Relaxed structures: Co4GaGe3

In Co4GaGe3, one Co atom in 16 (next to 6 Co, 1 Ga and 6 Ge) was replaced by Al, Ni or Pd. All runs used one cell of 32 atoms, in which the atoms and the lattice relaxed.

Co4GaGe3 (R3), spin-polarized, relaxed in PBEsol:
{"group": "R3", "cell": {"a": 6.433, "c": 7.987}, "sites": [["Co", "3a", 0, 0, 0.9978], ["Co", "9b", 0.0895, 0.4085, 0.1888], ["Ga", "3a", 0, 0, 0.2993], ["Ge", "9b", 0.0465, 0.7688, 0.7538]]}

Al substituting for Co (next to 6 Co, 1 Ga and 6 Ge) in Co4GaGe3 (R3), 1 in 16, spin-polarized, relaxed in PBEsol:
{"group": "R3", "cell": {"a": 12.926, "c": 8.037}, "sites": [["Al", "3a", 0, 0, 0.9876], ["Co", "9b", 0.0023, 0.5039, 0.9978], ["Co", "9b", 0.0079, 0.8751, 0.5219], ["Co", "9b", 0.011, 0.3793, 0.526], ["Co", "9b", 0.0375, 0.8356, 0.8603], ["Co", "9b", 0.1787, 0.7106, 0.8527], ["Ga", "3a", 0, 0, 0.3088], ["Ga", "9b", 0.1663, 0.8309, 0.6352], ["Ge", "9b", 0.0496, 0.6952, 0.0865], ["Ge", "9b", 0.0548, 0.2064, 0.0949], ["Ge", "9b", 0.144, 0.4513, 0.0859], ["Ge", "9b", 0.1461, 0.0236, 0.7403]]}

Ni substituting for Co (next to 6 Co, 1 Ga and 6 Ge) in Co4GaGe3 (R3), 1 in 16, spin-polarized, relaxed in PBEsol:
{"group": "R3", "cell": {"a": 12.867, "c": 7.996}, "sites": [["Co", "9b", 0.0003, 0.5006, 0.998], ["Co", "9b", 0.0074, 0.8778, 0.5216], ["Co", "9b", 0.0076, 0.3783, 0.5227], ["Co", "9b", 0.0372, 0.8274, 0.8551], ["Co", "9b", 0.1743, 0.7112, 0.8573], ["Ga", "3a", 0, 0, 0.2993], ["Ga", "9b", 0.1666, 0.8324, 0.6334], ["Ge", "9b", 0.0503, 0.6946, 0.0871], ["Ge", "9b", 0.0518, 0.1957, 0.0883], ["Ge", "9b", 0.1398, 0.023, 0.7511], ["Ge", "9b", 0.1434, 0.4491, 0.087], ["Ni", "3a", 0, 0, 0.996]]}

Pd substituting for Co (next to 6 Co, 1 Ga and 6 Ge) in Co4GaGe3 (R3), 1 in 16, spin-polarized, relaxed in PBEsol:
{"group": "R3", "cell": {"a": 12.924, "c": 8.042}, "sites": [["Co", "9b", 0.0001, 0.5002, 0.9986], ["Co", "9b", 0.0074, 0.8763, 0.5223], ["Co", "9b", 0.0076, 0.3786, 0.5227], ["Co", "9b", 0.0377, 0.8265, 0.8519], ["Co", "9b", 0.1726, 0.7111, 0.8603], ["Ga", "3a", 0, 0, 0.3071], ["Ga", "9b", 0.1683, 0.8315, 0.6335], ["Ge", "9b", 0.0489, 0.6929, 0.0882], ["Ge", "9b", 0.0576, 0.2041, 0.0886], ["Ge", "9b", 0.1414, 0.0223, 0.7464], ["Ge", "9b", 0.1438, 0.4507, 0.0857], ["Pd", "3a", 0, 0, 0.9993]]}
